Relaxed structures: In4Se3S

In a sheet of In4Se3S, a fraction x of the Se atoms was replaced by Te. Every composition used one cell of 8 atoms with 3 of these sites, and the atoms and the in-plane lattice relaxed.

A sheet of In4TeSe2S, relaxed in r2SCAN (VASP):
8
Lattice="7.0242 0 0 0 4.0782 0 0 0 18.5013" pbc="T T F"
Te 4.678 0 6.37
S 1.168 2.039 6.816
In 0.048 0 7.882
In 3.46 2.039 7.887
In 0.014 0 10.682
In 3.516 2.039 10.682
Se 4.689 0 11.923
Se 1.173 2.039 11.937

A sheet of In4Te2SeS, relaxed in r2SCAN (VASP):
8
Lattice="7.1449 0 0 0 4.155 0 0 0 18.5756" pbc="T T F"
Te 4.76 0 6.417
S 1.188 2.078 6.859
In 0.057 0 7.89
In 3.513 2.078 7.889
In 7.132 0 10.686
In 3.603 2.078 10.682
Se 4.769 0 11.881
Te 1.192 2.078 12.174

A sheet of In4Te2SeS, relaxed in PBE (VASP):
8
Lattice="7.2274 0 0 0 4.2003 0 0 0 18.5756" pbc="T T F"
Te 4.816 0 6.392
S 1.2 2.1 6.839
In 0.058 0 7.878
In 3.551 2.1 7.87
In 7.214 0 10.704
In 3.645 2.1 10.692
Se 4.823 0 11.908
Te 1.208 2.1 12.199
